Relaxed structures: Li2InFeO4

Shear strain was applied to Li2InFeO4 between [100] and [001]. The strain is the decrease of the right angle between them, in hundredths of a radian. Only the atoms relaxed in the strained cells.

Li2InFeO4 (I-4m2), +1.2% shear strain between [100] and [001], spin-polarized, relaxed in LDA (VASP):
{"group": "Cm", "cell": {"a": 9.726, "b": 4.097, "c": 4.097, "beta": 114.22}, "sites": [["Fe", "2a", 0.25, 0, 0.7488], ["In", "2a", 0.5, 0.5, 0.0009], ["Li", "2a", 0, 0.5, 0.5007], ["Li", "2a", 0.2499, 0.5, 0.2508], ["O", "2a", 0.0345, 0, 0.5345], ["O", "2a", 0.247, 0, 0.2468], ["O", "2a", 0.253, 0.5, 0.7531], ["O", "2a", 0.4656, 0, 0.9644]]}

Li2InFeO4 (I-4m2), +2.4% shear strain between [100] and [001], spin-polarized, relaxed in LDA (VASP):
{"group": "Cm", "cell": {"a": 9.682, "b": 4.097, "c": 4.097, "beta": 113.65}, "sites": [["Fe", "2a", 0.25, 0, 0.7476], ["In", "2a", 0.4999, 0.5, 0.0018], ["Li", "2a", 0.0002, 0.5, 0.5015], ["Li", "2a", 0.2498, 0.5, 0.2515], ["O", "2a", 0.0345, 0, 0.5345], ["O", "2a", 0.247, 0, 0.2466], ["O", "2a", 0.253, 0.5, 0.7531], ["O", "2a", 0.4656, 0, 0.9632]]}

Li2InFeO4 (I-4m2), +3.6% shear strain between [100] and [001], spin-polarized, relaxed in LDA (VASP):
{"group": "Cm", "cell": {"a": 9.638, "b": 4.097, "c": 4.097, "beta": 113.08}, "sites": [["Fe", "2a", 0.25, 0, 0.7465], ["In", "2a", 0.4999, 0.5, 0.0028], ["Li", "2a", 0.0004, 0.5, 0.5025], ["Li", "2a", 0.2499, 0.5, 0.2525], ["O", "2a", 0.0344, 0, 0.5345], ["O", "2a", 0.247, 0, 0.2462], ["O", "2a", 0.2529, 0.5, 0.7531], ["O", "2a", 0.4655, 0, 0.9619]]}
